Ag2SrO2 (C2/c)

Ag2SrO2 was modelled from Ag2PbO2 (C2/c) by replacing Pb by Sr.

Method
Our DFT code relaxed the cell in PBEsol, with our DFT code's soft PAW datasets, plane waves to 420 eV, Gaussian smearing of 0.02 eV. That geometry also served for the hybrid HSE06 (our DFT code) and the hybrid RS-DDH+SOC (our DFT code).

Computing times, on virtual CPUs of a shared AMD EPYC server
Method | k-points | One run
PBEsol (our DFT code) | 5×5×6 | 40 s on 1 CPU
r2SCAN (our DFT code) | 5×5×6 | 40 s on 1 CPU
OFR2 (VASP) | 5×5×6 | not given
HSE06 (our DFT code) | 3×3×3 | 46 s on 1 CPU
RS-DDH+SOC (our DFT code) | 3×3×3 | 3.4 min on 2 CPUs
One run is the wall time to compute the 10-atom cell from scratch, at fixed geometry with those k-points, plus any analysis of its bands, orbitals and charges, which differs between methods. One run of RS-DDH+SOC (our DFT code) leaves out the run for its permittivity.

The cell's proportions changed by 24% as it relaxed. A machine-learned potential finds that this structure, once disturbed, distorts and gains at least 22 meV per atom. Relaxed with PBEsol (VASP) in place of PBEsol (our DFT code), this cell has proportions that differ by 2%, so its geometry is uncertain. RS-DDH is a range-separated dielectric-dependent hybrid on PBE, with a quarter of exact exchange within the Thomas-Fermi range and a share 1/ε∞ beyond it. By the cell's electronic permittivity in r2SCAN, 1/ε∞ is 18.2%.

Structure
The crystal is monoclinic (C2/c). Its primitive cell in JSON:
{"lattice_angstrom": [[-3.7909, 3.5279, 3.999], [-3.7909, 3.5279, -3.999], [0.9982, -6.3957, 0.0]], "species": ["O", "O", "O", "O", "Ag", "Ag", "Ag", "Ag", "Sr", "Sr"], "fractional": [[0.8243, 0.6106, 0.2227], [0.1757, 0.3894, 0.7773], [0.3894, 0.1757, 0.2773], [0.6106, 0.8243, 0.7227], [0.0, 0.0, 0.0], [0.0, 0.0, 0.5], [0.0, 0.5, 0.0], [0.5, 0.0, 0.5], [0.6165, 0.3835, 0.25], [0.3835, 0.6165, 0.75]]}

Properties
Property | Method and value
Band gap (eV) | PBEsol gives 1.56, HSE06 gives 2.83, RS-DDH+SOC gives 3.02
Formation energy (eV/atom) | PBEsol gives −1.168
Volume per atom (Å³) | PBEsol gives 16.57
Mean static permittivity | PBEsol gives 16.2
Harmonic-mean electron mass (m_e) | PBEsol gives 1.032
Harmonic-mean hole mass (m_e) | PBEsol gives 0.50

In PBEsol the gap is direct; the valence edge is mainly Ag d and O p.

Stability
At 0 K, PBEsol finds it unstable against strain. Local-orbital PBEsol in the program CP2K and r2SCAN in our DFT code relax the crystal into a higher symmetry, or very nearly so.